Relaxed structures: Rb2FeF5

A uniaxial stress strained Rb2FeF5 along [001]. Positive strain is tensile. Indices refer to the conventional cell of the ordered crystal (P4/mmm). The atoms and the rest of the lattice relaxed, so that the only stress is the imposed one.

Rb2FeF5 (P4/mmm), spin-polarized, relaxed in PBEsol (Quantum ESPRESSO):
{"group": "P4/mmm", "cell": {"a": 6.184, "c": 3.951}, "sites": [["F", "1b", 0, 0, 0.5], ["F", "4j", 0.219, 0.219, 0], ["Fe", "1a", 0, 0, 0], ["Rb", "2e", 0, 0.5, 0.5]]}

Rb2FeF5 (P4/mmm), -3% uniaxial strain along [001], spin-polarized, relaxed in HSE06 (VASP):
{"group": "P4/mmm", "cell": {"a": 6.366, "c": 3.847}, "sites": [["F", "1b", 0, 0, 0.5], ["F", "4j", 0.2135, 0.2135, 0], ["Fe", "1a", 0, 0, 0], ["Rb", "2e", 0, 0.5, 0.5]]}

Rb2FeF5 (P4/mmm), -3% uniaxial strain along [001], spin-polarized, relaxed in PBEsol (Quantum ESPRESSO):
{"group": "P4/mmm", "cell": {"a": 6.245, "c": 3.832}, "sites": [["F", "1b", 0, 0, 0.5], ["F", "4j", 0.2179, 0.2179, 0], ["Fe", "1a", 0, 0, 0], ["Rb", "2e", 0, 0.5, 0.5]]}

Rb2FeF5 (P4/mmm), -3% uniaxial strain along [001], spin-polarized, relaxed in r2SCAN (VASP):
{"group": "I4/mmm", "cell": {"a": 8.844, "c": 7.66}, "sites": [["F", "4e", 0, 0, 0.2499], ["F", "8i", 0, 0.2171, 0], ["F", "8j", 0, 0.2174, 0.5], ["Fe", "2a", 0, 0, 0], ["Fe", "2b", 0, 0, 0.5], ["Rb", "8f", 0.25, 0.25, 0.25]]}

Rb2FeF5 (P4/mmm), -1.5% uniaxial strain along [001], spin-polarized, relaxed in HSE06 (VASP):
{"group": "P4/mmm", "cell": {"a": 6.336, "c": 3.906}, "sites": [["F", "1b", 0, 0, 0.5], ["F", "4j", 0.2141, 0.2141, 0], ["Fe", "1a", 0, 0, 0], ["Rb", "2e", 0, 0.5, 0.5]]}

Rb2FeF5 (P4/mmm), -1.5% uniaxial strain along [001], spin-polarized, relaxed in PBEsol (Quantum ESPRESSO):
{"group": "P4/mmm", "cell": {"a": 6.214, "c": 3.891}, "sites": [["F", "1b", 0, 0, 0.5], ["F", "4j", 0.2185, 0.2185, 0], ["Fe", "1a", 0, 0, 0], ["Rb", "2e", 0, 0.5, 0.5]]}

Rb2FeF5 (P4/mmm), -1.5% uniaxial strain along [001], spin-polarized, relaxed in r2SCAN (VASP):
{"group": "P4/mmm", "cell": {"a": 6.221, "c": 3.889}, "sites": [["F", "1b", 0, 0, 0.5], ["F", "4j", 0.218, 0.218, 0], ["Fe", "1a", 0, 0, 0], ["Rb", "2e", 0, 0.5, 0.5]]}

Rb2FeF5 (P4/mmm), +1.5% uniaxial strain along [001], spin-polarized, relaxed in HSE06 (VASP):
{"group": "P4/mmm", "cell": {"a": 6.281, "c": 4.025}, "sites": [["F", "1b", 0, 0, 0.5], ["F", "4j", 0.2151, 0.2151, 0], ["Fe", "1a", 0, 0, 0], ["Rb", "2e", 0, 0.5, 0.5]]}

Rb2FeF5 (P4/mmm), +1.5% uniaxial strain along [001], spin-polarized, relaxed in PBEsol (Quantum ESPRESSO):
{"group": "P4/mmm", "cell": {"a": 6.156, "c": 4.01}, "sites": [["F", "1b", 0, 0, 0.5], ["F", "4j", 0.2196, 0.2196, 0], ["Fe", "1a", 0, 0, 0], ["Rb", "2e", 0, 0.5, 0.5]]}

Rb2FeF5 (P4/mmm), +1.5% uniaxial strain along [001], spin-polarized, relaxed in r2SCAN (VASP):
{"group": "P4/mmm", "cell": {"a": 6.159, "c": 4.008}, "sites": [["F", "1b", 0, 0, 0.5], ["F", "4j", 0.2193, 0.2193, 0], ["Fe", "1a", 0, 0, 0], ["Rb", "2e", 0, 0.5, 0.5]]}

Rb2FeF5 (P4/mmm), +3% uniaxial strain along [001], spin-polarized, relaxed in HSE06 (VASP):
{"group": "P4/mmm", "cell": {"a": 6.253, "c": 4.085}, "sites": [["F", "1b", 0, 0, 0.5], ["F", "4j", 0.2156, 0.2156, 0], ["Fe", "1a", 0, 0, 0], ["Rb", "2e", 0, 0.5, 0.5]]}

Rb2FeF5 (P4/mmm), +3% uniaxial strain along [001], spin-polarized, relaxed in PBEsol (Quantum ESPRESSO):
{"group": "P4/mmm", "cell": {"a": 6.129, "c": 4.069}, "sites": [["F", "1b", 0, 0, 0.5], ["F", "4j", 0.2201, 0.2201, 0], ["Fe", "1a", 0, 0, 0], ["Rb", "2e", 0, 0.5, 0.5]]}

Rb2FeF5 (P4/mmm), +3% uniaxial strain along [001], spin-polarized, relaxed in r2SCAN (VASP):
{"group": "P4/mmm", "cell": {"a": 6.129, "c": 4.067}, "sites": [["F", "1b", 0, 0, 0.5], ["F", "4j", 0.2199, 0.2199, 0], ["Fe", "1a", 0, 0, 0], ["Rb", "2e", 0, 0.5, 0.5]]}

Rb2FeF5 (P4/mmm), +3% uniaxial strain along [001], other dimensions held, spin-polarized, relaxed in HSE06 (VASP):
{"group": "P4/mmm", "cell": {"a": 6.308, "c": 4.085}, "sites": [["F", "1b", 0, 0, 0.5], ["F", "4j", 0.214, 0.214, 0], ["Fe", "1a", 0, 0, 0], ["Rb", "2e", 0, 0.5, 0.5]]}

Rb2FeF5 (P4/mmm), +3% uniaxial strain along [001], other dimensions held, spin-polarized, relaxed in PBEsol (Quantum ESPRESSO):
{"group": "P4/mmm", "cell": {"a": 6.184, "c": 4.069}, "sites": [["F", "1b", 0, 0, 0.5], ["F", "4j", 0.2184, 0.2184, 0], ["Fe", "1a", 0, 0, 0], ["Rb", "2e", 0, 0.5, 0.5]]}

Rb2FeF5 (P4/mmm), +3% uniaxial strain along [001], other dimensions held, spin-polarized, relaxed in r2SCAN (VASP):
{"group": "P4/mmm", "cell": {"a": 6.189, "c": 4.067}, "sites": [["F", "1b", 0, 0, 0.5], ["F", "4j", 0.218, 0.218, 0], ["Fe", "1a", 0, 0, 0], ["Rb", "2e", 0, 0.5, 0.5]]}
